Relaxed structures: Sn3Ge5

In Sn3Ge5, a fraction x of the Ge atoms was replaced by Si. Every composition used one cell of 8 atoms with 5 of these sites, and the atoms and the lattice relaxed.

Sn3Ge5 (Cm), relaxed in SCAN (VASP):
{"group": "Cm", "cell": {"a": 15.887, "b": 4.228, "c": 7.341, "beta": 117.41}, "sites": [["Ge", "2a", 0.0211, 0.5, 0.1878], ["Ge", "2a", 0.0289, 0, 0.6953], ["Ge", "2a", 0.2886, 0.5, 0.125], ["Ge", "2a", 0.4669, 0.5, 0.3027], ["Ge", "2a", 0.4764, 0, 0.8077], ["Sn", "2a", 0.2093, 0.5, 0.3656], ["Sn", "2a", 0.2182, 0, 0.8946], ["Sn", "2a", 0.2906, 0, 0.6213]]}

Sn3Si2Ge3 (Cm), relaxed in r2SCAN (VASP):
{"group": "Cm", "cell": {"a": 15.705, "b": 4.177, "c": 7.282, "beta": 117.43}, "sites": [["Ge", "2a", 0.0203, 0.5, 0.1822], ["Ge", "2a", 0.0279, 0, 0.6995], ["Ge", "2a", 0.465, 0.5, 0.3009], ["Si", "2a", 0.2886, 0.5, 0.1243], ["Si", "2a", 0.4763, 0, 0.8089], ["Sn", "2a", 0.2101, 0.5, 0.3615], ["Sn", "2a", 0.2194, 0, 0.8991], ["Sn", "2a", 0.2924, 0, 0.6236]]}

Sn3Si2Ge3 (Cm), relaxed in PBE (VASP):
{"group": "Cm", "cell": {"a": 15.887, "b": 4.213, "c": 7.376, "beta": 117.41}, "sites": [["Ge", "2a", 0.02, 0.5, 0.1805], ["Ge", "2a", 0.0275, 0, 0.6998], ["Ge", "2a", 0.4649, 0.5, 0.3007], ["Si", "2a", 0.2889, 0.5, 0.1245], ["Si", "2a", 0.4764, 0, 0.8096], ["Sn", "2a", 0.2101, 0.5, 0.3601], ["Sn", "2a", 0.2193, 0, 0.8998], ["Sn", "2a", 0.2928, 0, 0.625]]}

Sn3Si2Ge3 (Cm), relaxed in SCAN (VASP):
{"group": "Cm", "cell": {"a": 15.712, "b": 4.168, "c": 7.275, "beta": 117.38}, "sites": [["Ge", "2a", 0.0202, 0.5, 0.1817], ["Ge", "2a", 0.0277, 0, 0.6987], ["Ge", "2a", 0.4651, 0.5, 0.3006], ["Si", "2a", 0.2889, 0.5, 0.1251], ["Si", "2a", 0.4766, 0, 0.8089], ["Sn", "2a", 0.21, 0.5, 0.3624], ["Sn", "2a", 0.2191, 0, 0.8985], ["Sn", "2a", 0.2925, 0, 0.6242]]}

Sn3Si3Ge2 (Cm), relaxed in PBE (VASP):
{"group": "Cm", "cell": {"a": 15.78, "b": 4.189, "c": 7.309, "beta": 117.36}, "sites": [["Ge", "2a", 0.4668, 0.5, 0.3031], ["Ge", "2a", 0.4791, 0, 0.8105], ["Si", "2a", 0.0199, 0.5, 0.1858], ["Si", "2a", 0.0296, 0, 0.6962], ["Si", "2a", 0.2888, 0.5, 0.1258], ["Sn", "2a", 0.2066, 0.5, 0.3579], ["Sn", "2a", 0.218, 0, 0.8986], ["Sn", "2a", 0.2912, 0, 0.6222]]}

Sn3Si3Ge2 (Cm), relaxed in SCAN (VASP):
{"group": "Cm", "cell": {"a": 15.623, "b": 4.146, "c": 7.219, "beta": 117.34}, "sites": [["Ge", "2a", 0.4665, 0.5, 0.3021], ["Ge", "2a", 0.4789, 0, 0.8098], ["Si", "2a", 0.0202, 0.5, 0.1862], ["Si", "2a", 0.0291, 0, 0.6946], ["Si", "2a", 0.2888, 0.5, 0.126], ["Sn", "2a", 0.2074, 0.5, 0.361], ["Sn", "2a", 0.2178, 0, 0.8976], ["Sn", "2a", 0.2912, 0, 0.6227]]}

Sn3Si4Ge (Cm), relaxed in r2SCAN (VASP):
{"group": "Cm", "cell": {"a": 15.563, "b": 4.118, "c": 7.192, "beta": 117.31}, "sites": [["Ge", "2a", 0.4668, 0.5, 0.3021], ["Si", "2a", 0.0203, 0.5, 0.1822], ["Si", "2a", 0.0274, 0, 0.6989], ["Si", "2a", 0.289, 0.5, 0.1245], ["Si", "2a", 0.4786, 0, 0.8118], ["Sn", "2a", 0.2077, 0.5, 0.359], ["Sn", "2a", 0.2166, 0, 0.8962], ["Sn", "2a", 0.2935, 0, 0.6252]]}

Sn3Si4Ge (Cm), relaxed in PBE (VASP):
{"group": "Cm", "cell": {"a": 15.714, "b": 4.136, "c": 7.271, "beta": 117.26}, "sites": [["Ge", "2a", 0.4673, 0.5, 0.3023], ["Si", "2a", 0.02, 0.5, 0.18], ["Si", "2a", 0.0269, 0, 0.6994], ["Si", "2a", 0.2896, 0.5, 0.1249], ["Si", "2a", 0.4791, 0, 0.8132], ["Sn", "2a", 0.2072, 0.5, 0.3566], ["Sn", "2a", 0.2159, 0, 0.8964], ["Sn", "2a", 0.2941, 0, 0.6273]]}

Sn3Si4Ge (Cm), relaxed in SCAN (VASP):
{"group": "Cm", "cell": {"a": 15.568, "b": 4.104, "c": 7.176, "beta": 117.23}, "sites": [["Ge", "2a", 0.4665, 0.5, 0.3011], ["Si", "2a", 0.0199, 0.5, 0.1808], ["Si", "2a", 0.0271, 0, 0.6977], ["Si", "2a", 0.289, 0.5, 0.1255], ["Si", "2a", 0.4795, 0, 0.8119], ["Sn", "2a", 0.2076, 0.5, 0.3608], ["Sn", "2a", 0.2163, 0, 0.8955], ["Sn", "2a", 0.2942, 0, 0.6267]]}

Sn3Si5 (Cm), relaxed in r2SCAN (VASP):
{"group": "Cm", "cell": {"a": 15.481, "b": 4.097, "c": 7.137, "beta": 117.26}, "sites": [["Si", "2a", 0.0181, 0.5, 0.1849], ["Si", "2a", 0.0274, 0, 0.6945], ["Si", "2a", 0.2914, 0.5, 0.1279], ["Si", "2a", 0.4664, 0.5, 0.3029], ["Si", "2a", 0.479, 0, 0.8109], ["Sn", "2a", 0.2064, 0.5, 0.3579], ["Sn", "2a", 0.2175, 0, 0.897], ["Sn", "2a", 0.2938, 0, 0.624]]}

Sn3Si5 (Cm), relaxed in PBE (VASP):
{"group": "Cm", "cell": {"a": 15.61, "b": 4.114, "c": 7.197, "beta": 117.21}, "sites": [["Si", "2a", 0.017, 0.5, 0.1838], ["Si", "2a", 0.0272, 0, 0.6941], ["Si", "2a", 0.2921, 0.5, 0.129], ["Si", "2a", 0.4666, 0.5, 0.3037], ["Si", "2a", 0.4799, 0, 0.8121], ["Sn", "2a", 0.2052, 0.5, 0.3555], ["Sn", "2a", 0.2173, 0, 0.8969], ["Sn", "2a", 0.2948, 0, 0.6249]]}

Sn3Si5 (Cm), relaxed in SCAN (VASP):
{"group": "Cm", "cell": {"a": 15.478, "b": 4.082, "c": 7.114, "beta": 117.17}, "sites": [["Si", "2a", 0.0178, 0.5, 0.1843], ["Si", "2a", 0.027, 0, 0.693], ["Si", "2a", 0.2917, 0.5, 0.129], ["Si", "2a", 0.4662, 0.5, 0.3023], ["Si", "2a", 0.4797, 0, 0.8111], ["Sn", "2a", 0.2061, 0.5, 0.3593], ["Sn", "2a", 0.2172, 0, 0.8962], ["Sn", "2a", 0.2943, 0, 0.6249]]}
